Relaxed structures: La2CoNiN

One point defect at a time was put into La2CoNiN: N vacancy; Ni vacancy. The perfect cell has 30 atoms. Its lattice was held, and the atoms relaxed.

La2CoNiN (P4/mmm), relaxed in N12 (VASP):
{"group": "P4/mmm", "cell": {"a": 5.113, "c": 3.53}, "sites": [["Co", "1a", 0, 0, 0], ["La", "2e", 0, 0.5, 0.5], ["N", "1b", 0, 0, 0.5], ["Ni", "1c", 0.5, 0.5, 0]]}

A neutral N vacancy in La2CoNiN (P4/mmm), 30-atom cell, relaxed in r2SCAN (our DFT code):
{"group": "I4/mmm", "cell": {"a": 7.335, "c": 21.166}, "sites": [["Co", "4e", 0, 0, 0.0756], ["Co", "4e", 0, 0, 0.2493], ["Co", "4e", 0, 0, 0.4168], ["La", "8h", 0.2458, 0.2458, 0], ["La", "16m", 0.2481, 0.2481, 0.1662], ["N", "2b", 0, 0, 0.5], ["N", "4e", 0, 0, 0.1625], ["N", "4e", 0, 0, 0.333], ["Ni", "4d", 0, 0.5, 0.25], ["Ni", "8g", 0, 0.5, 0.0879]]}

A neutral N vacancy in La2CoNiN (P4/mmm), 30-atom cell, relaxed in PBEsol (our DFT code):
{"group": "I4/mmm", "cell": {"a": 7.236, "c": 21.051}, "sites": [["Co", "4e", 0, 0, 0.074], ["Co", "4e", 0, 0, 0.2479], ["Co", "4e", 0, 0, 0.4163], ["La", "8h", 0.2467, 0.2467, 0], ["La", "16m", 0.2484, 0.2484, 0.1661], ["N", "2b", 0, 0, 0.5], ["N", "4e", 0, 0, 0.161], ["N", "4e", 0, 0, 0.332], ["Ni", "4d", 0, 0.5, 0.25], ["Ni", "8g", 0, 0.5, 0.0865]]}

A neutral N vacancy in La2CoNiN (P4/mmm), 30-atom cell, relaxed in N12 (VASP):
{"group": "I4/mmm", "cell": {"a": 7.231, "c": 21.18}, "sites": [["Co", "4e", 0, 0, 0.0746], ["Co", "4e", 0, 0, 0.2493], ["Co", "4e", 0, 0, 0.4167], ["La", "8h", 0.2475, 0.2475, 0], ["La", "16m", 0.2475, 0.2475, 0.166], ["N", "2b", 0, 0, 0.5], ["N", "4e", 0, 0, 0.162], ["N", "4e", 0, 0, 0.333], ["Ni", "4d", 0, 0.5, 0.25], ["Ni", "8g", 0, 0.5, 0.0831]]}

A neutral Ni vacancy in La2CoNiN (P4/mmm), 30-atom cell, relaxed in r2SCAN (our DFT code):
{"group": "I4/mmm", "cell": {"a": 7.335, "c": 21.166}, "sites": [["Co", "4c", 0, 0.5, 0], ["Co", "8g", 0, 0.5, 0.1667], ["La", "8f", 0.25, 0.25, 0.25], ["La", "16m", 0.2465, 0.2465, 0.0844], ["N", "4d", 0, 0.5, 0.25], ["N", "8g", 0, 0.5, 0.0832], ["Ni", "2a", 0, 0, 0], ["Ni", "4e", 0, 0, 0.1603], ["Ni", "4e", 0, 0, 0.3274]]}

A neutral Ni vacancy in La2CoNiN (P4/mmm), 30-atom cell, relaxed in PBEsol (our DFT code):
{"group": "I4/mmm", "cell": {"a": 7.236, "c": 21.051}, "sites": [["Co", "4c", 0, 0.5, 0], ["Co", "8g", 0, 0.5, 0.1667], ["La", "8f", 0.25, 0.25, 0.25], ["La", "16m", 0.2466, 0.2466, 0.0844], ["N", "4d", 0, 0.5, 0.25], ["N", "8g", 0, 0.5, 0.0833], ["Ni", "2a", 0, 0, 0], ["Ni", "4e", 0, 0, 0.1598], ["Ni", "4e", 0, 0, 0.3274]]}

A neutral Ni vacancy in La2CoNiN (P4/mmm), 30-atom cell, relaxed in N12 (VASP):
{"group": "I4/mmm", "cell": {"a": 7.231, "c": 21.18}, "sites": [["Co", "4c", 0, 0.5, 0], ["Co", "8g", 0, 0.5, 0.1665], ["La", "8f", 0.25, 0.25, 0.25], ["La", "16m", 0.2481, 0.2481, 0.0841], ["N", "4d", 0, 0.5, 0.25], ["N", "8g", 0, 0.5, 0.0831], ["Ni", "2a", 0, 0, 0], ["Ni", "4e", 0, 0, 0.1639], ["Ni", "4e", 0, 0, 0.3276]]}
